Trigonal Sc4RhPt2Zn from first principles

The starting structure is a calculated one from the Alexandria database (agm004790466).

Structure relaxed by r2SCAN in our DFT code. Also run on that structure: the hybrid HSE06 (our DFT code). Relaxed separately: PBEsol (our DFT code) and the machine-learned potential PET-MAD-S 1.6.

Computing times, on virtual CPUs of a shared AMD EPYC server
Method | k-points | One run
r2SCAN (our DFT code) | 10×10×10 | 95 s on 1 CPU
r2SCAN (VASP) | 10×10×10 | not given
PBEsol (our DFT code) | 10×10×10 | 69 s on 1 CPU
r2SCAN (our DFT code, second run) | 10×10×10 | 88 s on 1 CPU
HSE06 (our DFT code) | 10×10×10 | 91 s on 16 CPUs
HSE12s (our DFT code) | 10×10×10 | 86 s on 16 CPUs
PET-MAD-S 1.6 | n/a | under 1 s on 1 CPU
One run is the wall time to compute the 8-atom cell from scratch, at fixed geometry with those k-points, plus any analysis of its bands, orbitals and charges, which differs between methods.

HSE06 tends to make a metal's bands too wide and its moments too large, so a GGA is often nearer to measurement. The density of states is a broadened average over interpolated bands, and can be 20% or more from the value at the Fermi level itself.

The crystal is trigonal (R-3m). Its primitive cell in POSCAR format:
Sc4RhPt2Zn
1.0
2.3119 4.0044 0
-2.3119 4.0044 0
0 -2.6696 7.5822
Sc Zn Rh Pt
4 1 1 2
Direct
0.1227 0.1227 0.3681
0.8773 0.8773 0.6319
0.3731 0.3731 0.1193
0.6269 0.6269 0.8807
0.5 0.5 0.5
0 0 0
0.2498 0.2498 0.7495
0.7502 0.7502 0.2505

Property | r2SCAN | HSE06 | PBEsol | PET-MAD-S 1.6
Formation energy (eV/atom) | −1.060 | n/a | −0.969 | −1.087
Volume per atom (Å³) | 17.55 | n/a | 17.15 | 17.41
Bulk modulus (GPa) | n/a | n/a | 133 | 123
Density of states at E_F (states/eV per atom) | 0.50 | 0.39 | 0.58 | n/a
Shear modulus (GPa) | n/a | n/a | 51 | 46
Debye temperature from elasticity (K) | n/a | n/a | 310 | 296
Highest phonon at Γ (cm⁻¹) | n/a | n/a | 258 | 255

It has no band gap in r2SCAN. It has none in HSE06 or HSE12s either.

At 0 K, PBEsol finds no imaginary vibration at the zone centre.